Relaxed structures: LiMnNbO4

One point defect at a time was put into LiMnNbO4: Li vacancy; Mn vacancy; Li-on-Mn antisite. The perfect cell has 28 atoms. Its lattice was held, and the atoms relaxed.

A neutral Li vacancy in LiMnNbO4 (P4322), 28-atom cell, spin-polarized, relaxed in PBE (VASP):
27
Lattice="6.1537 0 0 0 6.1537 0 0 0 8.6954" pbc="T T T"
O 4.553 3.094 0.024
Mn 3.077 4.699 0
Li 0 4.761 0
O 1.58 6.142 0.077
Nb 1.556 1.562 1.074
O 6.114 1.59 2.002
O 3.156 4.541 2.042
O 3.07 1.604 2.227
Mn 4.724 3.068 2.218
O 0.016 4.585 2.227
Li 4.877 0.002 2.357
Nb 1.617 4.592 3.212
Mn 3.077 1.462 4.348
O 4.48 3.13 4.337
O 1.665 6.074 4.29
O 1.674 3.13 4.359
O 4.489 6.074 4.405
Nb 4.537 4.592 5.483
Li 1.277 0.002 6.338
O 3.084 1.604 6.469
Mn 1.43 3.068 6.478
O 6.138 4.585 6.468
O 0.039 1.59 6.693
O 2.997 4.541 6.653
Nb 4.597 1.562 7.622
O 4.574 6.142 8.618
O 1.6 3.094 8.671

A neutral Mn vacancy in LiMnNbO4 (P4322), 28-atom cell, spin-polarized, relaxed in PBE (VASP):
27
Lattice="6.1537 0 0 0 6.1537 0 0 0 8.6954" pbc="T T T"
Mn 3.077 4.72 0
Li 0 4.797 0
O 1.563 0.006 0.143
O 4.591 3.113 0.171
Nb 1.636 1.611 1.051
O 3.253 1.672 2.031
O 0.18 1.669 2.169
Mn 4.645 3.061 2.196
O 5.987 4.473 2.157
O 2.964 4.572 2.166
Li 4.312 6.126 2.541
Nb 1.408 4.508 3.272
O 4.687 3.138 4.133
O 1.422 6.017 4.231
Li 0 1.396 4.348
O 4.731 6.017 4.464
O 1.466 3.138 4.562
Nb 4.745 4.508 5.424
Li 1.842 6.126 6.154
O 5.974 1.669 6.526
Mn 1.508 3.061 6.499
O 0.166 4.473 6.538
O 3.19 4.572 6.53
O 2.901 1.672 6.665
Nb 4.518 1.611 7.644
O 1.562 3.113 8.524
O 4.591 0.006 8.552

A neutral Li-on-Mn antisite in LiMnNbO4 (P4322), 28-atom cell, spin-polarized, relaxed in PBE (VASP):
28
Lattice="6.1537 0 0 0 6.1537 0 0 0 8.6954" pbc="T T T"
Li 0 4.751 0.029
O 1.539 0.005 0.084
O 4.58 3.092 0.188
Nb 1.457 1.561 1.115
O 3.236 4.496 2.14
O 2.966 1.544 2.17
O 6.002 1.652 2.17
Mn 4.639 3.067 2.213
O 0.082 4.626 2.195
Li 4.695 6.126 2.276
Nb 1.613 4.608 3.253
O 4.606 3.107 4.173
Li 3.06 1.394 4.332
Li 6.113 1.422 4.338
O 1.554 6.111 4.305
O 1.535 3.127 4.359
O 4.609 6.12 4.395
Nb 4.633 4.59 5.388
Li 1.429 6.138 6.393
Mn 1.499 3.045 6.472
O 3.119 4.554 6.543
O 6.15 4.577 6.478
O 3.089 1.6 6.562
O 6.104 1.592 6.571
Nb 4.588 1.579 7.654
O 4.605 0.016 8.65
O 1.565 3.062 8.69
Mn 3.067 4.716 8.672
